Relaxed structures: Ti4H5

One point defect at a time was put into Ti4H5: H vacancy (site 1 of 3); H vacancy (site 2 of 3); Ti vacancy. The perfect cell has 36 atoms. Its lattice was held, and the atoms relaxed.

A neutral H vacancy (site 1 of 3) in Ti4H5 (P-42m), 36-atom cell, relaxed in PBE (GPAW):
{"group": "I222", "cell": {"a": 8.474, "b": 8.474, "c": 9.101}, "sites": [["H", "2b", 0, 0.5, 0.5], ["H", "2c", 0, 0, 0.5], ["H", "2d", 0, 0.5, 0], ["H", "4g", 0, 0.2482, 0], ["H", "4h", 0, 0.2491, 0.5], ["H", "4i", 0, 0, 0.2496], ["H", "4j", 0, 0.5, 0.2497], ["H", "8k", 0.2473, 0.2477, 0.7523], ["H", "8k", 0.2498, 0.2498, 0.5003], ["Ti", "8k", 0.1265, 0.1153, 0.8799], ["Ti", "8k", 0.1279, 0.3768, 0.6274], ["Ti", "8k", 0.1283, 0.3769, 0.1272], ["Ti", "8k", 0.1291, 0.1216, 0.3728]]}

A neutral H vacancy (site 2 of 3) in Ti4H5 (P-42m), 36-atom cell, relaxed in PBE (GPAW):
{"group": "I222", "cell": {"a": 8.474, "b": 8.474, "c": 9.101}, "sites": [["H", "2b", 0, 0.5, 0.5], ["H", "2c", 0, 0, 0.5], ["H", "2d", 0, 0.5, 0], ["H", "4i", 0, 0, 0.2491], ["H", "4j", 0, 0.5, 0.2503], ["H", "8k", 0.0004, 0.2502, 0.2497], ["H", "8k", 0.2478, 0.2477, 0.2479], ["H", "8k", 0.2496, 0.2492, 0.4997], ["Ti", "8k", 0.1219, 0.1196, 0.1153], ["Ti", "8k", 0.1283, 0.1221, 0.6237], ["Ti", "8k", 0.1292, 0.3781, 0.8763], ["Ti", "8k", 0.1297, 0.3782, 0.3765]]}

A neutral Ti vacancy in Ti4H5 (P-42m), 36-atom cell, relaxed in PBE (GPAW):
35
Lattice="-4.237 -4.237 4.5506 4.237 -4.237 -4.5506 4.237 -4.237 4.5506" pbc="T T T"
H 4.225 -6.34 -2.287
H 4.225 -4.257 -2.253
Ti 3.099 -7.336 -1.142
Ti 5.328 -5.338 -1.108
Ti 3.022 -3.279 -1.114
H 2.113 -8.446 0.009
H 4.209 -6.35 0.009
H 0.158 -6.183 -0.03
H 1.946 -4.395 -0.03
H 0.017 -2.143 0.002
Ti 1.036 -7.381 1.136
Ti 5.329 -7.423 1.135
Ti 3.144 -5.273 1.136
Ti 1.119 -3.161 1.147
H 4.245 -8.482 2.231
H 4.365 -10.493 2.271
H 6.256 -8.602 2.271
H 2.113 -8.486 2.273
H -0.045 -6.394 2.337
H 4.249 -6.35 2.273
H -0.022 -4.215 2.316
H 2.157 -4.192 2.337
Ti 3.279 -11.496 3.436
Ti 3.211 -7.448 3.407
Ti -3.136 -5.328 3.442
Ti 1.094 -5.331 3.429
H -0.051 -6.39 4.489
H 2.153 -4.186 4.489
H 2.143 -8.491 4.553
Ti 1.058 -7.384 5.637
Ti 3.147 -5.295 5.637
Ti 3.161 -9.593 5.697
Ti -1.051 -5.329 5.685
H 0.02 -8.462 6.848
H 2.103 -8.462 6.814
